Relaxed structures: SnSi2Ge3

Films of SnSi2Ge3 with (11-20) faces were cut to different thicknesses. Hydrogen caps every broken bond. Indices refer to the conventional cell of the ordered crystal (P3m1). On the cubic axes of the simpler crystal in which Si and Sn aren't told apart, (11-20) is of the type {110}. The in-plane lattice was held at the bulk's, and all atoms relaxed.

SnSi2Ge3 (P3m1), relaxed in PBE (GPAW):
{"group": "P3m1", "cell": {"a": 4.105, "c": 10.091}, "sites": [["Ge", "1a", 0, 0, 0.2665], ["Ge", "1b", "1/3", "2/3", 0.5834], ["Ge", "1c", "2/3", "1/3", 0.8983], ["Si", "1b", "1/3", "2/3", 0.3417], ["Si", "1c", "2/3", "1/3", 0.6589], ["Sn", "1a", 0, 0, 0.0012]]}

The (11-20) surface of SnSi2Ge3 (P3m1), 4.1 Å film, hydrogen-capped, relaxed in PBE (GPAW):
24
Lattice="10.0897 0 0 0 7.1092 0 0 0 17.8269" pbc="T T F"
H 0.517 2.609 6.417
H 6.891 4.135 6.647
H 0.509 6.802 6.622
H 3.714 1.882 6.717
H 3.96 5.372 6.685
H 7.118 0.528 6.756
Sn 0.013 3.517 7.804
Ge 0.995 5.957 7.846
Si 3.401 5.994 7.937
Ge 4.217 1.164 8.016
Si 6.633 1.21 8.008
Ge 7.457 3.485 7.955
Ge 4.217 4.719 9.811
Si 6.633 4.765 9.819
Si 3.401 2.439 9.89
Ge 7.457 7.039 9.872
Ge 0.995 2.402 9.981
Sn 0.013 7.071 10.023
H 3.96 1.817 11.142
H 7.118 4.082 11.071
H 3.714 5.436 11.109
H 6.891 0.58 11.18
H 0.509 3.248 11.205
H 0.517 6.164 11.41

The (11-20) surface of SnSi2Ge3 (P3m1), 6.2 Å film, hydrogen-capped, relaxed in PBE (GPAW):
30
Lattice="10.0897 0 0 0 7.1092 0 0 0 19.8789" pbc="T T F"
H 0.417 2.582 6.373
H 0.616 6.808 6.529
H 3.706 1.844 6.717
H 6.808 4.171 6.722
H 7.128 0.566 6.767
H 4.052 5.33 6.768
Sn 10.066 3.537 7.754
Ge 1.031 5.943 7.768
Ge 4.215 1.16 8.034
Si 6.634 1.214 8.034
Ge 7.419 3.515 8.01
Si 3.435 5.965 7.988
Ge 0.964 2.43 9.939
Si 3.384 2.405 9.939
Ge 4.193 4.73 9.939
Si 6.638 4.759 9.939
Sn 0.043 7.076 9.939
Ge 7.458 7.075 9.939
Ge 4.215 1.16 11.845
Si 6.634 1.214 11.845
Ge 7.419 3.515 11.869
Si 3.435 5.965 11.891
Sn 10.066 3.537 12.125
Ge 1.031 5.943 12.111
H 7.128 0.566 13.112
H 4.052 5.33 13.111
H 3.706 1.844 13.162
H 6.808 4.171 13.157
H 0.616 6.808 13.35
H 0.417 2.582 13.506

The (11-20) surface of SnSi2Ge3 (P3m1), 8.2 Å film, hydrogen-capped, relaxed in PBE (GPAW):
36
Lattice="10.0897 0 0 0 7.1092 0 0 0 21.9308" pbc="T T F"
H 0.355 2.595 6.295
H 0.671 6.81 6.478
H 7.154 0.561 6.808
H 3.691 1.844 6.755
H 6.778 4.173 6.758
H 4.079 5.322 6.801
Sn 10.062 3.542 7.7
Ge 1.039 5.939 7.729
Ge 7.417 3.522 8.036
Si 3.442 5.955 8.011
Ge 4.223 1.152 8.059
Si 6.634 1.218 8.061
Ge 0.982 2.414 9.866
Sn 0.021 7.085 9.885
Si 3.401 2.388 9.972
Ge 4.19 4.731 9.981
Si 6.642 4.752 9.983
Ge 7.437 7.088 9.983
Ge 4.19 1.176 11.95
Si 6.642 1.197 11.948
Ge 7.437 3.533 11.948
Sn 0.021 3.53 12.046
Si 3.401 5.943 11.959
Ge 0.982 5.968 12.065
Si 3.442 2.401 13.92
Ge 4.223 4.707 13.872
Si 6.634 4.773 13.87
Ge 7.417 7.077 13.895
Ge 1.039 2.385 14.201
Sn 10.062 7.097 14.231
H 4.079 1.767 15.13
H 7.154 4.116 15.123
H 6.778 0.618 15.173
H 3.691 5.399 15.176
H 0.671 3.255 15.452
H 0.355 6.15 15.636
